Relaxed structures: Mg2Cu3Ag

In Mg2Cu3Ag, every Ag atom was replaced by Zn or Au. Each began in the structure of Mg2Cu3Ag, and the atoms and the lattice relaxed within its symmetry.

Mg2ZnCu3 (R-3m), relaxed in LDA (GPAW):
{"group": "R-3m", "cell": {"a": 4.919, "c": 11.787}, "sites": [["Cu", "9e", 0, 0.5, 0], ["Mg", "6c", 0, 0, 0.1241], ["Zn", "3b", 0, 0, 0.5]]}
